Relaxed structures: SrCaS2

Biaxial strain was applied to SrCaS2 in the (10-10) plane. Positive strain is tensile. Indices refer to the conventional cell of the ordered crystal (R-3m). On the cubic axes of the simpler crystal in which Ca and Sr aren't told apart, (10-10) is of the type {211}. The atoms and the rest of the lattice relaxed, so that the only stress is the imposed one.

SrCaS2 (R-3m), relaxed in SCAN+rVV10 (VASP):
{"group": "R-3m", "cell": {"a": 4.138, "c": 20.299}, "sites": [["Ca", "3b", 0, 0, 0.5], ["S", "6c", 0, 0, 0.2456], ["Sr", "3a", 0, 0, 0]]}

SrCaS2 (R-3m), relaxed in AM05 (SIESTA):
{"group": "R-3m", "cell": {"a": 4.126, "c": 20.225}, "sites": [["Ca", "3b", 0, 0, 0.5], ["S", "6c", 0, 0, 0.2453], ["Sr", "3a", 0, 0, 0]]}

SrCaS2 (R-3m), +1% biaxial strain in the (10-10) plane, relaxed in r2SCAN (VASP):
{"group": "C2/m", "cell": {"a": 7.148, "b": 4.196, "c": 7.268, "beta": 109.33}, "sites": [["Ca", "2d", 0, 0.5, 0.5], ["S", "4i", 0.2461, 0, 0.737], ["Sr", "2a", 0, 0, 0]]}

SrCaS2 (R-3m), +1% biaxial strain in the (10-10) plane, relaxed in PBEsol (Quantum ESPRESSO):
{"group": "C2/m", "cell": {"a": 7.054, "b": 4.142, "c": 7.175, "beta": 109.36}, "sites": [["Ca", "2d", 0, 0.5, 0.5], ["S", "4i", 0.246, 0, 0.7368], ["Sr", "2a", 0, 0, 0]]}

SrCaS2 (R-3m), +1% biaxial strain in the (10-10) plane, relaxed in SCAN+rVV10 (VASP):
{"group": "C2/m", "cell": {"a": 7.122, "b": 4.18, "c": 7.242, "beta": 109.33}, "sites": [["Ca", "2d", 0, 0.5, 0.5], ["S", "4i", 0.2462, 0, 0.7369], ["Sr", "2a", 0, 0, 0]]}

SrCaS2 (R-3m), +1% biaxial strain in the (10-10) plane, relaxed in AM05 (SIESTA):
{"group": "C2/m", "cell": {"a": 7.098, "b": 4.167, "c": 7.217, "beta": 109.36}, "sites": [["Ca", "2d", 0, 0.5, 0.5], ["S", "4i", 0.2458, 0, 0.7362], ["Sr", "2a", 0, 0, 0]]}

SrCaS2 (R-3m), +2% biaxial strain in the (10-10) plane, relaxed in r2SCAN (VASP):
{"group": "C2/m", "cell": {"a": 7.103, "b": 4.237, "c": 7.334, "beta": 109.21}, "sites": [["Ca", "2d", 0, 0.5, 0.5], ["S", "4i", 0.2466, 0, 0.7372], ["Sr", "2a", 0, 0, 0]]}

SrCaS2 (R-3m), +2% biaxial strain in the (10-10) plane, relaxed in PBEsol (Quantum ESPRESSO):
{"group": "C2/m", "cell": {"a": 7.006, "b": 4.183, "c": 7.241, "beta": 109.26}, "sites": [["Ca", "2d", 0, 0.5, 0.5], ["S", "4i", 0.2465, 0, 0.737], ["Sr", "2a", 0, 0, 0]]}

SrCaS2 (R-3m), +2% biaxial strain in the (10-10) plane, relaxed in SCAN+rVV10 (VASP):
{"group": "C2/m", "cell": {"a": 7.073, "b": 4.221, "c": 7.309, "beta": 109.22}, "sites": [["Ca", "2d", 0, 0.5, 0.5], ["S", "4i", 0.2465, 0, 0.7371], ["Sr", "2a", 0, 0, 0]]}

SrCaS2 (R-3m), +2% biaxial strain in the (10-10) plane, relaxed in AM05 (SIESTA):
{"group": "C2/m", "cell": {"a": 7.05, "b": 4.208, "c": 7.284, "beta": 109.27}, "sites": [["Ca", "2d", 0, 0.5, 0.5], ["S", "4i", 0.2462, 0, 0.7364], ["Sr", "2a", 0, 0, 0]]}

SrCaS2 (R-3m), +3% biaxial strain in the (10-10) plane, relaxed in r2SCAN (VASP):
{"group": "C2/m", "cell": {"a": 7.058, "b": 4.279, "c": 7.399, "beta": 109.07}, "sites": [["Ca", "2d", 0, 0.5, 0.5], ["S", "4i", 0.2471, 0, 0.7374], ["Sr", "2a", 0, 0, 0]]}

SrCaS2 (R-3m), +3% biaxial strain in the (10-10) plane, relaxed in PBEsol (Quantum ESPRESSO):
{"group": "C2/m", "cell": {"a": 6.959, "b": 4.224, "c": 7.308, "beta": 109.16}, "sites": [["Ca", "2d", 0, 0.5, 0.5], ["S", "4i", 0.247, 0, 0.7373], ["Sr", "2a", 0, 0, 0]]}

SrCaS2 (R-3m), +3% biaxial strain in the (10-10) plane, relaxed in SCAN+rVV10 (VASP):
{"group": "C2/m", "cell": {"a": 7.023, "b": 4.263, "c": 7.376, "beta": 109.12}, "sites": [["Ca", "2d", 0, 0.5, 0.5], ["S", "4i", 0.2468, 0, 0.7373], ["Sr", "2a", 0, 0, 0]]}

SrCaS2 (R-3m), +3% biaxial strain in the (10-10) plane, relaxed in AM05 (SIESTA):
{"group": "C2/m", "cell": {"a": 7.003, "b": 4.25, "c": 7.351, "beta": 109.17}, "sites": [["Ca", "2d", 0, 0.5, 0.5], ["S", "4i", 0.2467, 0, 0.7367], ["Sr", "2a", 0, 0, 0]]}

SrCaS2 (R-3m), +3% biaxial strain in the (10-10) plane, other dimensions held, relaxed in r2SCAN (VASP):
{"group": "C2/m", "cell": {"a": 7.195, "b": 4.279, "c": 7.394, "beta": 108.93}, "sites": [["Ca", "2d", 0, 0.5, 0.5], ["S", "4i", 0.2468, 0, 0.7375], ["Sr", "2a", 0, 0, 0]]}

SrCaS2 (R-3m), +3% biaxial strain in the (10-10) plane, other dimensions held, relaxed in PBEsol (Quantum ESPRESSO):
{"group": "C2/m", "cell": {"a": 7.103, "b": 4.224, "c": 7.298, "beta": 108.93}, "sites": [["Ca", "2d", 0, 0.5, 0.5], ["S", "4i", 0.2467, 0, 0.7374], ["Sr", "2a", 0, 0, 0]]}

SrCaS2 (R-3m), +3% biaxial strain in the (10-10) plane, other dimensions held, relaxed in SCAN+rVV10 (VASP):
{"group": "C2/m", "cell": {"a": 7.168, "b": 4.263, "c": 7.367, "beta": 108.92}, "sites": [["Ca", "2d", 0, 0.5, 0.5], ["S", "4i", 0.2469, 0, 0.7374], ["Sr", "2a", 0, 0, 0]]}

SrCaS2 (R-3m), +3% biaxial strain in the (10-10) plane, other dimensions held, relaxed in AM05 (SIESTA):
{"group": "C2/m", "cell": {"a": 7.146, "b": 4.25, "c": 7.341, "beta": 108.93}, "sites": [["Ca", "2d", 0, 0.5, 0.5], ["S", "4i", 0.2465, 0, 0.7369], ["Sr", "2a", 0, 0, 0]]}
